AgAuAl2 (Pm)

This crystal was built from AuAl (P21/m) by making a 1 + 1 superlattice of Au and Ag (010) planes.

Structure relaxed by r2SCAN in our DFT code. Relaxed separately: PBEsol (our DFT code) and the machine-learned potential MACE-MPA-0.

Computing times, on virtual CPUs of a shared AMD EPYC server
Method | k-points | One run
r2SCAN (our DFT code) | 12×6×6 | 2.7 min on 1 CPU
r2SCAN (VASP) | 12×6×6 | not given
PBEsol (our DFT code) | 12×6×6 | 91 s on 1 CPU
r2SCAN-L (VASP) | 12×6×6 | not given
SCAN (VASP) | 12×6×6 | not given
HSE06 (our DFT code) | 11×6×6 | 86 s on 8 CPUs
MACE-MPA-0 | n/a | under 1 s on 1 CPU
One run is the wall time to compute the 8-atom cell from scratch, at fixed geometry with those k-points, plus any analysis of its bands, orbitals and charges, which differs between methods.

The density of states is a broadened average over interpolated bands, and can be 20% or more from the value at the Fermi level itself.

Property | Method and value
Formation energy (eV/atom) | r2SCAN gives −0.207, PBEsol gives −0.255, MACE-MPA-0 gives −0.221
Volume per atom (Å³) | r2SCAN gives 17.03, PBEsol gives 16.74, MACE-MPA-0 gives 17.44
Bulk modulus (GPa) | MACE-MPA-0 gives 90
Density of states within 0.4 eV of E_F (states/eV per atom) | r2SCAN gives 0.22, PBEsol gives 0.23

It has no band gap in r2SCAN. It has none in HSE06 either. The force field EAM has no result, as it relaxes the crystal to another structure.

At 0 K, MACE-MPA-0 finds no imaginary vibration in a supercell of 16 atoms.

The crystal is monoclinic (Pm). Its primitive cell in fractional coordinates:
a, b, c = 3.203, 6.575, 6.481 Å; α, β, γ = 93.57°, 90°, 90°
Al 0.75 0.4139 0.3206
Al 0.25 0.5666 0.6762
Al 0.75 0.0421 0.8229
Al 0.25 0.9775 0.1773
Ag 0.75 0.8063 0.468
Ag 0.75 0.6892 0.0115
Au 0.25 0.1822 0.532
Au 0.25 0.3221 0.9915